Relaxed structures: WB3

Films of WB3 with (10-10) faces were cut to different thicknesses. Each has the bulk's composition, and bare surfaces. The in-plane lattice was held at the bulk's, and all atoms relaxed.

WB3 (R-3m), relaxed in r2SCAN+SOC:
{"group": "R-3m", "cell": {"a": 5.196, "c": 9.374}, "sites": [["B", "18f", 0, 0.335, 0], ["W", "6c", 0, 0, 0.1661]]}

The (10-10) surface of WB3 (R-3m), 4.5 Å film, relaxed in r2SCAN:
24
Lattice="5.1968 0 0 0 9.3782 0 0 0 16.0153" pbc="T T F"
B 0.798 0.476 6.47
B 4.399 0.476 6.47
B 0.836 3.09 6.631
B 4.36 3.09 6.631
B 0.809 6.015 6.561
B 4.388 6.015 6.561
W 2.598 1.776 6.652
W 2.598 4.606 6.796
W 0 7.873 7.82
B 1.742 9.338 7.76
B 3.455 9.338 7.76
B 1.747 6.252 8.008
B 3.449 6.252 8.008
W 0 4.631 8.195
B 1.742 3.166 8.255
B 3.455 3.166 8.255
W 2.598 7.898 9.219
B 0.836 0.036 9.384
B 4.36 0.036 9.384
W 2.598 1.35 9.364
B 0.798 2.65 9.545
B 4.399 2.65 9.545
B 0.809 6.489 9.454
B 4.388 6.489 9.454

The (10-10) surface of WB3 (R-3m), 4.5 Å film, relaxed in PBEsol:
24
Lattice="5.1951 0 0 0 9.3123 0 0 0 16.0153" pbc="T T F"
B 0.799 0.497 6.479
B 4.396 0.497 6.479
W 2.598 1.755 6.642
B 0.837 3.041 6.639
B 4.358 3.041 6.639
B 0.811 5.98 6.565
B 4.384 5.98 6.565
W 2.598 4.568 6.785
W 0 7.822 7.823
B 1.743 9.28 7.77
B 3.452 9.28 7.77
B 1.748 6.208 8.008
B 3.447 6.208 8.008
B 1.743 3.136 8.245
B 3.452 3.136 8.245
W 0 4.595 8.192
W 2.598 7.848 9.231
B 0.837 0.063 9.376
B 4.358 0.063 9.376
W 2.598 1.349 9.374
B 0.799 2.607 9.537
B 4.396 2.607 9.537
B 0.811 6.437 9.45
B 4.384 6.437 9.45

The (10-10) surface of WB3 (R-3m), 4.5 Å film, relaxed in r2SCAN+SOC:
24
Lattice="5.1963 0 0 0 9.3744 0 0 0 16.0153" pbc="T T F"
B 0.798 0.468 6.472
B 4.398 0.468 6.472
B 0.836 3.09 6.629
B 4.36 3.09 6.629
B 0.81 6.012 6.559
B 4.387 6.012 6.559
W 2.598 1.773 6.651
W 2.598 4.606 6.792
W 0 7.87 7.816
B 1.742 9.333 7.763
B 3.454 9.333 7.763
B 1.746 6.25 8.008
B 3.45 6.25 8.008
W 0 4.629 8.199
B 1.742 3.166 8.253
B 3.454 3.166 8.253
W 2.598 7.893 9.223
B 0.836 0.035 9.386
B 4.36 0.035 9.386
W 2.598 1.352 9.364
B 0.798 2.657 9.544
B 4.398 2.657 9.544
B 0.81 6.487 9.456
B 4.387 6.487 9.456

The (10-10) surface of WB3 (R-3m), 6.0 Å film, relaxed in r2SCAN:
32
Lattice="5.1968 0 0 0 9.3782 0 0 0 17.515" pbc="T T F"
B 0.846 3.065 6.463
B 4.351 3.065 6.463
B 0.813 6.189 6.489
B 4.383 6.189 6.489
B 0.793 0.343 6.659
B 4.403 0.343 6.659
W 2.598 1.655 6.682
W 2.598 4.692 6.659
B 1.75 6.314 7.904
B 3.447 6.314 7.904
B 1.757 9.308 7.94
B 3.439 9.308 7.94
B 1.723 3.171 8.032
B 3.474 3.171 8.032
W 0 4.628 7.998
W 0 7.776 8.062
W 2.598 1.625 9.517
B 0.875 3.081 9.483
B 4.322 3.081 9.483
W 2.598 7.855 9.453
B 0.841 6.322 9.575
B 4.356 6.322 9.575
B 0.848 9.316 9.611
B 4.348 9.316 9.611
W 0 4.597 10.832
W 0 1.56 10.856
B 1.805 5.909 10.856
B 3.392 5.909 10.856
B 1.785 0.064 11.026
B 3.412 0.064 11.026
B 1.752 3.187 11.052
B 3.444 3.187 11.052

The (10-10) surface of WB3 (R-3m), 6.0 Å film, relaxed in PBEsol:
32
Lattice="5.1951 0 0 0 9.3123 0 0 0 17.515" pbc="T T F"
B 0.847 3.019 6.477
B 4.348 3.019 6.477
B 0.817 6.15 6.489
B 4.378 6.15 6.489
B 0.795 0.346 6.666
B 4.4 0.346 6.666
W 2.598 1.637 6.689
W 2.598 4.654 6.653
B 1.749 6.269 7.908
B 3.446 6.269 7.908
B 1.725 3.148 8.035
B 3.47 3.148 8.035
W 0 4.596 7.99
B 1.755 9.247 7.957
B 3.44 9.247 7.957
W 0 7.732 8.052
W 2.598 1.612 9.525
B 0.872 3.06 9.48
B 4.323 3.06 9.48
W 2.598 7.788 9.462
B 0.843 6.273 9.558
B 4.352 6.273 9.558
B 0.849 9.251 9.607
B 4.346 9.251 9.607
W 0 4.571 10.826
B 1.802 5.862 10.849
B 3.393 5.862 10.849
W 0 1.554 10.862
B 1.78 0.058 11.026
B 3.415 0.058 11.026
B 1.751 3.189 11.038
B 3.444 3.189 11.038

The (10-10) surface of WB3 (R-3m), 6.0 Å film, relaxed in r2SCAN+SOC:
32
Lattice="5.1963 0 0 0 9.3744 0 0 0 17.515" pbc="T T F"
B 0.846 3.066 6.463
B 4.35 3.066 6.463
B 0.814 6.184 6.488
B 4.382 6.184 6.488
B 0.795 0.341 6.655
B 4.402 0.341 6.655
W 2.598 1.654 6.679
W 2.598 4.692 6.658
B 1.749 6.311 7.906
B 3.447 6.311 7.906
B 1.756 9.307 7.941
B 3.441 9.307 7.941
B 1.723 3.169 8.031
B 3.474 3.169 8.031
W 0 4.628 8.001
W 0 7.772 8.06
W 2.598 1.622 9.514
B 0.875 3.081 9.484
B 4.321 3.081 9.484
W 2.598 7.852 9.455
B 0.842 6.317 9.574
B 4.354 6.317 9.574
B 0.849 9.313 9.609
B 4.347 9.313 9.609
W 0 4.596 10.836
W 0 1.558 10.857
B 1.804 5.908 10.86
B 3.393 5.908 10.86
B 1.784 0.066 11.027
B 3.412 0.066 11.027
B 1.752 3.184 11.052
B 3.445 3.184 11.052

The (10-10) surface of WB3 (R-3m), 7.5 Å film, relaxed in r2SCAN:
40
Lattice="5.1968 0 0 0 9.3782 0 0 0 19.0146" pbc="T T F"
B 0.839 2.966 6.535
B 4.358 2.966 6.535
B 0.815 6.144 6.457
B 4.381 6.144 6.457
B 0.797 0.495 6.597
B 4.4 0.495 6.597
W 2.598 1.668 6.726
W 2.598 4.639 6.653
B 1.747 6.29 7.876
B 3.45 6.29 7.876
B 1.739 9.376 7.933
B 3.457 9.376 7.933
W 0 7.79 8.021
B 1.739 3.184 8.11
B 3.458 3.184 8.11
W 0 4.636 8.052
W 2.598 7.821 9.411
B 0.852 0 9.507
B 4.345 0 9.507
B 0.866 6.277 9.454
B 4.331 6.277 9.454
W 2.598 1.557 9.603
B 0.866 3.101 9.561
B 4.331 3.101 9.561
B 1.739 6.195 10.905
B 3.458 6.195 10.905
W 0 1.589 10.994
W 0 4.742 10.962
B 1.739 0.003 11.082
B 3.457 0.003 11.082
B 1.747 3.088 11.138
B 3.45 3.088 11.138
W 2.598 7.71 12.289
W 2.598 4.739 12.361
B 0.797 8.884 12.418
B 4.4 8.884 12.418
B 0.839 6.412 12.48
B 4.358 6.412 12.48
B 0.815 3.234 12.558
B 4.381 3.234 12.558

The (10-10) surface of WB3 (R-3m), 7.5 Å film, relaxed in PBEsol:
40
Lattice="5.1951 0 0 0 9.3123 0 0 0 19.0146" pbc="T T F"
B 0.818 6.102 6.457
B 4.377 6.102 6.457
B 0.795 0.509 6.608
B 4.4 0.509 6.608
B 0.841 2.933 6.553
B 4.354 2.933 6.553
W 2.598 1.657 6.735
W 2.598 4.597 6.652
B 1.746 6.245 7.876
B 3.449 6.245 7.876
B 1.738 9.311 7.938
B 3.458 9.311 7.938
W 0 4.597 8.047
W 0 7.745 8.011
B 1.738 3.16 8.119
B 3.457 3.16 8.119
B 0.864 6.235 9.446
B 4.331 6.235 9.446
W 2.598 7.767 9.411
B 0.852 0 9.507
B 4.344 0 9.507
W 2.598 1.545 9.604
B 0.864 3.078 9.569
B 4.331 3.078 9.569
B 1.738 6.152 10.895
B 3.457 6.152 10.895
W 0 1.567 11.003
W 0 4.715 10.967
B 1.738 0.002 11.077
B 3.458 0.002 11.077
B 1.746 3.067 11.138
B 3.449 3.067 11.138
W 2.598 7.655 12.279
W 2.598 4.715 12.362
B 0.795 8.803 12.407
B 4.4 8.803 12.407
B 0.841 6.38 12.462
B 4.354 6.38 12.462
B 0.818 3.211 12.558
B 4.377 3.211 12.558

The (10-10) surface of WB3 (R-3m), 7.5 Å film, relaxed in r2SCAN+SOC:
40
Lattice="5.1963 0 0 0 9.3744 0 0 0 19.0146" pbc="T T F"
B 0.839 2.967 6.535
B 4.357 2.967 6.535
B 0.815 6.14 6.456
B 4.381 6.14 6.456
B 0.797 0.494 6.593
B 4.399 0.494 6.593
W 2.598 1.667 6.723
W 2.598 4.637 6.653
B 1.746 6.287 7.878
B 3.451 6.287 7.878
B 1.738 9.373 7.933
B 3.458 9.373 7.933
W 0 7.787 8.018
B 1.738 3.181 8.11
B 3.458 3.181 8.11
W 0 4.634 8.053
W 2.598 7.82 9.413
B 0.852 0 9.507
B 4.344 0 9.507
B 0.866 6.275 9.453
B 4.33 6.275 9.453
W 2.598 1.555 9.601
B 0.866 3.1 9.561
B 4.33 3.1 9.561
B 1.738 6.193 10.905
B 3.458 6.193 10.905
W 0 1.587 10.996
W 0 4.741 10.961
B 1.738 0.001 11.081
B 3.458 0.001 11.081
B 1.746 3.087 11.137
B 3.451 3.087 11.137
W 2.598 7.708 12.292
W 2.598 4.737 12.362
B 0.797 8.88 12.421
B 4.399 8.88 12.421
B 0.839 6.407 12.48
B 4.357 6.407 12.48
B 0.815 3.235 12.558
B 4.381 3.235 12.558
